K3Ag6NbP2S12 (I222)

This crystal was modelled from KAg2SbS4 (I-42m) by replacing Sb by P, then replacing 33.3% of the P by Nb in an ordered pattern.

Method
Structure relaxed by PBE in the program VASP. Also run on that structure: the hybrid HSE06@PBE (GPAW). Relaxed separately: the machine-learned potential MACE-MPA-0.

Computing times, on virtual CPUs of a shared server
Method | k-points | One run
PBE (VASP) | 3×3×3 | not given
r2SCAN (Quantum ESPRESSO) | 3×3×3 | 6.5 min on 16 CPUs
HSE06@PBE (GPAW) | 2×2×2 | not given
MACE-MPA-0 | n/a | under 1 s on 1 CPU
One run is the wall time to compute the 24-atom cell from scratch, at fixed geometry with those k-points, plus any analysis of its bands, orbitals and charges, which differs between methods.

The formation energy's elemental references include orthorhombic P and the S8 molecule.

Structure
data_K3Ag6NbP2S12
_symmetry_space_group_name_H-M 'I222'
_symmetry_Int_Tables_number 23
_cell_length_a 6.655
_cell_length_b 8.747
_cell_length_c 19.916
_cell_angle_alpha 90
_cell_angle_beta 90
_cell_angle_gamma 90
loop_
_atom_site_label
_atom_site_fract_x
_atom_site_fract_y
_atom_site_fract_z
S1 0.3024 0.1564 0.4353
S2 0.3154 0.1318 0.1088
S3 0.1783 0.3656 0.2691
K1 0 0 0
K2 0 0 0.3346
Ag1 0.5 0.2234 0
Ag2 0.0078 0.7646 0.1679
Nb1 0 0.5 0
P1 0.5 0 0.1697

Properties
Property | Method and value
Band gap (eV) | PBE gives 1.16, HSE06@PBE gives 2.24
Formation energy (eV/atom) | PBE gives −0.556, MACE-MPA-0 gives −0.559
Volume per atom (Å³) | PBE gives 24.15, MACE-MPA-0 gives 24.10
Bulk modulus (GPa) | MACE-MPA-0 gives 32
Harmonic-mean electron mass (m_e) | PBE gives 0.468
Harmonic-mean hole mass (m_e) | PBE gives 0.60

In PBE the gap is indirect; the valence edge is mainly S p and Ag d; the conduction edge is mainly Nb d and Ag s.

Stability
At 0 K, MACE-MPA-0 finds no imaginary vibration in a supercell of 48 atoms.